Relaxed structures: Cd2TiSiO6

In Cd2TiSiO6, every Ti atom was replaced by Mn, Zr, Mo or Sn. Each began in the structure of Cd2TiSiO6, and the atoms and the lattice relaxed within its symmetry.

Cd2TiSiO6 (Fm-3m), unstable to distortion according to a learned potential, relaxed in PBEsol:
{"group": "Fm-3m", "cell": {"a": 7.398}, "sites": [["Cd", "8c", 0.25, 0.25, 0.25], ["O", "24e", 0, 0, 0.2393], ["Si", "4a", 0, 0, 0], ["Ti", "4b", 0, 0, 0.5]]}

Cd2ZrSiO6 (Fm-3m), held on the lattice of Cd2TiSiO6, relaxed in PBEsol:
{"group": "Fm-3m", "cell": {"a": 7.398}, "sites": [["Cd", "8c", 0.25, 0.25, 0.25], ["O", "24e", 0, 0, 0.2318], ["Si", "4a", 0, 0, 0], ["Zr", "4b", 0, 0, 0.5]]}
